Relaxed structures: HfTiSi4

In HfTiSi4, one Si atom in 24 (14-fold site) was replaced by Ni or Bi. All runs used one cell of 36 atoms, in which the atoms and the lattice relaxed.

Ni substituting for Si (14-fold site) in HfTiSi4 (F222), 1 in 24, relaxed in PBEsol:
36
Lattice="0 8.3515 0 7.3348 0 4.3532 7.3368 0 -4.3567" pbc="T T T"
Si 7.397 1.336 -4.297
Hf 7.341 4.176 -4.339
Ni 8.559 0.787 -2.18
Ti 6.095 2.085 -2.176
Si 8.559 3.189 -2.18
Si 6.118 4.948 -2.17
Ti 8.559 6.252 -2.18
Si 6.235 7.674 -2.222
Si 10.883 7.674 -2.137
Si 9.72 1.336 -0.062
Hf 2.45 0.002 -0.021
Hf 7.331 0.002 0.019
Hf 12.226 0 -0.003
Si 4.891 1.32 -0.001
Si 2.437 2.812 0.001
Si 7.344 2.812 -0.003
Si 12.226 2.841 -0.003
Hf 4.891 4.176 -0.001
Hf 9.777 4.176 -0.02
Si 2.448 5.525 0.003
Si 7.333 5.525 -0.005
Si 12.226 5.537 -0.003
Si 0.013 7.004 -0.004
Si 4.891 7.019 -0.001
Si 9.768 7.004 0.002
Si 6.13 0.785 2.199
Si 10.986 0.785 2.152
Ti 3.686 2.085 2.174
Ti 8.558 2.084 2.175
Si 6.133 3.424 2.179
Si 10.983 3.424 2.172
Si 3.663 4.948 2.168
Si 8.558 4.92 2.175
Ti 6.115 6.271 2.181
Ti 11.001 6.271 2.17
Si 8.558 7.591 2.175

Bi substituting for Si (14-fold site) in HfTiSi4 (F222), 1 in 24, relaxed in PBEsol:
36
Lattice="0 8.445 0 7.391 0 4.3734 7.3958 0 -4.3815" pbc="T T T"
Si 3.754 0.76 -2.174
Bi 8.627 0.79 -2.193
Ti 6.119 2.156 -2.2
Si 3.692 3.449 -2.184
Si 8.627 3.618 -2.193
Si 6.151 4.994 -2.194
Ti 3.695 6.328 -2.19
Ti 8.627 6.302 -2.193
Si 6.097 7.588 -2.167
Hf 2.511 8.399 -0.072
Si 4.929 1.374 -0.003
Si 2.472 2.869 -0.016
Si 7.386 2.869 0.011
Si 12.322 2.895 -0.007
Hf 4.929 4.212 -0.003
Hf 9.861 4.228 0
Si 2.467 5.562 -0.001
Si 7.391 5.562 -0.005
Si 12.322 5.58 -0.007
Si 4.929 7.053 -0.003
Si 9.858 7.081 -0.001
Hf 12.322 8.435 -0.007
Si 9.976 1.416 0.134
Hf 7.347 8.399 0.066
Si 6.104 0.76 2.168
Ti 8.624 2.113 2.184
Ti 3.739 2.156 2.194
Si 6.165 3.449 2.179
Si 3.707 4.994 2.189
Si 8.624 4.994 2.184
Ti 6.163 6.328 2.184
Si 3.761 7.588 2.162
Si 8.624 7.654 2.184
Si 7.273 1.416 4.234
Hf 7.388 4.228 4.368
Si 7.391 7.081 4.369
